Relaxed structures: Ca4Au3Sb

One point defect at a time was put into Ca4Au3Sb: Sb vacancy; Sb-on-Au antisite (8-fold site). The perfect cell has 32 atoms. Its lattice was held, and the atoms relaxed.

A neutral Sb vacancy in Ca4Au3Sb (I4/mmm), 32-atom cell, relaxed in r2SCAN:
{"group": "I4/mmm", "cell": {"a": 7.405, "c": 28.928}, "sites": [["Au", "4c", 0, 0.5, 0], ["Au", "4e", 0, 0, 0.1244], ["Au", "4e", 0, 0, 0.2402], ["Au", "4e", 0, 0, 0.3744], ["Au", "8g", 0, 0.5, 0.1221], ["Ca", "16m", 0.2486, 0.2486, 0.3147], ["Ca", "16m", 0.2486, 0.2486, 0.0638], ["Sb", "2b", 0, 0, 0.5], ["Sb", "4d", 0, 0.5, 0.25]]}

A neutral Sb vacancy in Ca4Au3Sb (I4/mmm), 32-atom cell, relaxed in PBEsol:
{"group": "I4/mmm", "cell": {"a": 7.3, "c": 28.718}, "sites": [["Au", "4c", 0, 0.5, 0], ["Au", "4e", 0, 0, 0.1258], ["Au", "4e", 0, 0, 0.2408], ["Au", "4e", 0, 0, 0.3766], ["Au", "8g", 0, 0.5, 0.1229], ["Ca", "16m", 0.2475, 0.2475, 0.3147], ["Ca", "16m", 0.2477, 0.2477, 0.0637], ["Sb", "2b", 0, 0, 0.5], ["Sb", "4d", 0, 0.5, 0.25]]}

A neutral Sb-on-Au antisite (8-fold site) in Ca4Au3Sb (I4/mmm), 32-atom cell, relaxed in r2SCAN:
{"group": "I4mm", "cell": {"a": 7.405, "c": 28.928}, "sites": [["Au", "2a", 0, 0, 0.2571], ["Au", "2a", 0, 0, 0.3731], ["Au", "2a", 0, 0, 0.6234], ["Au", "2a", 0, 0, 0.7532], ["Au", "2a", 0, 0, 0.8734], ["Au", "4b", 0, 0.5, 0.1202], ["Au", "4b", 0, 0.5, 0.3774], ["Au", "4b", 0, 0.5, 0.499], ["Ca", "8c", 0.242, 0.242, 0.6868], ["Ca", "8c", 0.2469, 0.2469, 0.0627], ["Ca", "8c", 0.247, 0.247, 0.4352], ["Ca", "8c", 0.2491, 0.2491, 0.315], ["Sb", "2a", 0, 0, 0.1321], ["Sb", "2a", 0, 0, 0.5029], ["Sb", "2a", 0, 0, 0.9947], ["Sb", "4b", 0, 0.5, 0.2492]]}

A neutral Sb-on-Au antisite (8-fold site) in Ca4Au3Sb (I4/mmm), 32-atom cell, relaxed in PBEsol:
{"group": "I4mm", "cell": {"a": 7.3, "c": 28.718}, "sites": [["Au", "2a", 0, 0, 0.2523], ["Au", "2a", 0, 0, 0.374], ["Au", "2a", 0, 0, 0.6216], ["Au", "2a", 0, 0, 0.7539], ["Au", "2a", 0, 0, 0.8742], ["Au", "4b", 0, 0.5, 0.1225], ["Au", "4b", 0, 0.5, 0.3762], ["Au", "4b", 0, 0.5, 0.4992], ["Ca", "8c", 0.2414, 0.2414, 0.6869], ["Ca", "8c", 0.2467, 0.2467, 0.0629], ["Ca", "8c", 0.2475, 0.2475, 0.4352], ["Ca", "8c", 0.2483, 0.2483, 0.3148], ["Sb", "2a", 0, 0, 0.1318], ["Sb", "2a", 0, 0, 0.5028], ["Sb", "2a", 0, 0, 0.9955], ["Sb", "4b", 0, 0.5, 0.2495]]}
